Relaxed structures: Si2CN4

In Si2CN4, one Si atom in 8 was replaced by Ni or Se. All runs used one cell of 28 atoms, in which the atoms and the lattice relaxed.

Si2CN4 (Pc), relaxed in r2SCAN (our DFT code):
{"group": "Pc", "cell": {"a": 7.373, "b": 5.468, "c": 4.85, "beta": 109.2}, "sites": [["C", "2a", 0, 0.25, 0.4514], ["N", "2a", 0.1712, 0.2215, 0.5308], ["N", "2a", 0.4561, 0.1243, 0.074], ["N", "2a", 0.5439, 0.3757, 0.6179], ["N", "2a", 0.8288, 0.2785, 0.3596], ["Si", "2a", 0.4046, 0.1529, 0.7026], ["Si", "2a", 0.5954, 0.3471, 0.2979]]}

Si2CN4 (Pc), relaxed in LDA (CP2K):
{"group": "Pc", "cell": {"a": 7.366, "b": 5.421, "c": 4.81, "beta": 109.02}, "sites": [["C", "2a", 0, 0.25, 0.4484], ["N", "2a", 0.1721, 0.2252, 0.528], ["N", "2a", 0.4536, 0.1252, 0.076], ["N", "2a", 0.5464, 0.3748, 0.6223], ["N", "2a", 0.8279, 0.2749, 0.3553], ["Si", "2a", 0.4032, 0.1544, 0.7037], ["Si", "2a", 0.5968, 0.3456, 0.3003]]}

Ni substituting for Si in Si2CN4 (Pc), 1 in 8, spin-polarized, relaxed in r2SCAN (our DFT code):
28
Lattice="-5.5011 -0.2903 -4.8967 5.5028 0.3002 -4.9001 -0.3739 -6.9183 -2.4427" pbc="T T T"
C -0.372 -6.865 -12.045
Si -0.756 -2.73 -9.817
N -0.462 -1.065 -9.579
C -3.135 -7.024 -9.51
N -2.922 -5.84 -9.426
N 0.543 -3.62 -9.109
N -2.234 -3.191 -9.038
Si -2.436 -2.883 -7.35
Ni 0.375 -4.21 -7.337
Si 3.085 -2.645 -7.346
N -5.42 -6.047 -7.122
N -2.977 -1.292 -7.086
N 2.561 -1.052 -7.11
C 2.698 0.142 -7.139
N 0.226 -6 -7.024
N -3.594 -3.949 -6.62
N 4.639 -2.858 -6.601
N 1.985 -3.653 -6.541
N -0.953 -3.157 -6.543
Si -3.431 -4.266 -4.927
Si 2.092 -3.954 -4.873
Si -0.77 -2.844 -4.88
N -3.042 -5.883 -4.652
N -0.601 -1.18 -4.604
C 0 -0.124 -4.629
N 0.54 -3.694 -4.13
N -2.248 -3.315 -4.119
Si 0.396 -4.087 -2.452

Se substituting for Si in Si2CN4 (Pc), 1 in 8, relaxed in r2SCAN (our DFT code):
28
Lattice="-5.4231 -0.1216 -4.8588 5.4424 0.3902 -4.883 -0.3193 -6.8184 -2.2442" pbc="T T T"
Si -0.692 -2.374 -9.732
N 2.2 -5.336 -9.359
N -2.689 -5.57 -9.329
N 0.657 -3.122 -8.99
Se 0.375 -4.159 -7.341
Si -2.323 -2.693 -7.278
Si 3.076 -2.478 -7.326
N 2.466 -0.924 -7.064
C 2.523 0.279 -7.128
C 5.023 -6.321 -7.034
C -2.588 0.065 -7.024
N -2.784 -1.117 -6.886
N -3.466 -3.762 -6.548
N 1.954 -3.604 -6.546
N -0.767 -2.983 -6.521
N 0.047 -5.775 -5.798
Si -3.354 -4.076 -4.869
Si 2.134 -3.905 -4.825
Si -0.624 -2.641 -4.803
N 4.786 -0.568 -4.679
N -0.497 -1.001 -4.556
N 0.644 -3.537 -4.065
N -2.092 -3.224 -4.096
N 3.293 -2.83 -4.108
C -0.03 0.017 -4.042
Si 0.431 -3.991 -2.427
N 0.12 -5.638 -2.214
N -0.839 -3.081 -1.66

Se substituting for Si in Si2CN4 (Pc), 1 in 8, relaxed in PBEsol (our DFT code) (doubtful: it relaxed to a cell whose proportions differ from the given one's by over 8%):
28
Lattice="-5.4437 -0.0364 -4.8682 5.4699 0.4043 -4.9073 -0.2728 -6.8199 -2.1823" pbc="T T T"
Si -0.664 -2.283 -9.718
N 2.169 -5.268 -9.357
N -2.686 -5.485 -9.332
N 0.697 -3.006 -8.982
N -2.104 -2.878 -8.955
Se 0.404 -4.126 -7.334
Si -2.295 -2.633 -7.258
Si 3.113 -2.435 -7.314
C 2.519 0.343 -7.151
N 2.531 -0.864 -7.052
C 5.067 -6.304 -6.99
C -2.586 0.142 -7.044
N -2.733 -1.046 -6.86
N -3.456 -3.696 -6.534
N 1.985 -3.564 -6.536
N -0.744 -2.946 -6.496
N 0.174 -5.674 -5.866
Si -3.366 -4.009 -4.845
Si 2.163 -3.899 -4.816
Si -0.601 -2.619 -4.776
N 4.799 -0.557 -4.641
N -0.463 -0.973 -4.495
N -2.072 -3.194 -4.067
C 0.023 0.084 -4.095
N 0.673 -3.515 -4.043
Si 0.448 -3.978 -2.401
N 0.121 -5.628 -2.213
N -0.823 -3.066 -1.627

Se substituting for Si in Si2CN4 (Pc), 1 in 8, relaxed in LDA (CP2K):
28
Lattice="-5.37 -0.1191 -4.819 5.4009 0.4969 -4.859 -0.3824 -6.7353 -2.1507" pbc="T T T"
Si -0.71 -2.22 -9.627
N -2.644 -5.454 -9.185
N 2.143 -5.149 -9.234
N 0.638 -2.938 -8.907
Se 0.35 -4.104 -7.268
Si -2.332 -2.615 -7.186
Si 2.997 -2.347 -7.245
C 2.468 0.38 -7.07
N 2.344 -0.82 -6.965
C 4.879 -6.119 -6.919
C -2.548 0.11 -6.935
N -2.805 -1.058 -6.752
N -3.449 -3.72 -6.485
N 1.935 -3.523 -6.477
N -0.788 -2.892 -6.431
N 0.169 -5.612 -5.831
Si -3.363 -4.004 -4.807
Si 2.108 -3.816 -4.766
Si -0.649 -2.571 -4.727
N 4.647 -0.417 -4.614
N -0.543 -0.935 -4.399
N 3.234 -2.715 -4.053
N 0.614 -3.469 -4.01
N -2.099 -3.168 -4.033
C 0.038 0.087 -4.049
Si 0.389 -3.936 -2.382
N 0.083 -5.578 -2.176
N -0.871 -3.022 -1.619
